Relaxed structures: Zr2Ni2Ag

In Zr2Ni2Ag, a fraction x of the Ag atoms was replaced by Li. Every composition used one cell of 10 atoms with 2 of these sites, and the atoms and the lattice relaxed.

Zr2Ni2Ag (P4/mbm), relaxed in r2SCAN (VASP):
{"group": "P4/mbm", "cell": {"a": 7.112, "c": 3.254}, "sites": [["Ag", "2b", 0, 0, 0.5], ["Ni", "4h", 0.125, 0.375, 0.5], ["Zr", "4g", 0.1709, 0.6709, 0]]}

Zr2Ni2Ag (P4/mbm), relaxed in PBEsol (VASP):
{"group": "P4/mbm", "cell": {"a": 7.032, "c": 3.248}, "sites": [["Ag", "2b", 0, 0, 0.5], ["Ni", "4h", 0.1248, 0.3752, 0.5], ["Zr", "4g", 0.172, 0.672, 0]]}

Zr2Ni2Ag (P4/mbm), relaxed in optPBE-vdW (VASP):
{"group": "P4/mbm", "cell": {"a": 7.163, "c": 3.291}, "sites": [["Ag", "2b", 0, 0, 0.5], ["Ni", "4h", 0.125, 0.375, 0.5], ["Zr", "4g", 0.1711, 0.6711, 0]]}

Zr4Ni4LiAg (P4/m), relaxed in PBEsol (VASP):
{"group": "P4/m", "cell": {"a": 7.12, "c": 3.194}, "sites": [["Ag", "1d", 0.5, 0.5, 0.5], ["Li", "1b", 0, 0, 0.5], ["Ni", "4k", 0.1226, 0.3687, 0.5], ["Zr", "4j", 0.1755, 0.6603, 0]]}

Zr4Ni4LiAg (P4/m), relaxed in optPBE-vdW (VASP):
{"group": "P4/m", "cell": {"a": 7.227, "c": 3.247}, "sites": [["Ag", "1d", 0.5, 0.5, 0.5], ["Li", "1b", 0, 0, 0.5], ["Ni", "4k", 0.1213, 0.3661, 0.5], ["Zr", "4j", 0.1747, 0.6598, 0]]}

Zr2Ni2Li (P4/mbm), relaxed in PBEsol (VASP):
{"group": "P4/mbm", "cell": {"a": 7.179, "c": 3.154}, "sites": [["Li", "2b", 0, 0, 0.5], ["Ni", "4h", 0.1286, 0.3714, 0.5], ["Zr", "4g", 0.1655, 0.6655, 0]]}

Zr2Ni2Li (P4/mbm), relaxed in optPBE-vdW (VASP):
{"group": "P4/mbm", "cell": {"a": 7.264, "c": 3.215}, "sites": [["Li", "2b", 0, 0, 0.5], ["Ni", "4h", 0.1297, 0.3703, 0.5], ["Zr", "4g", 0.1653, 0.6653, 0]]}
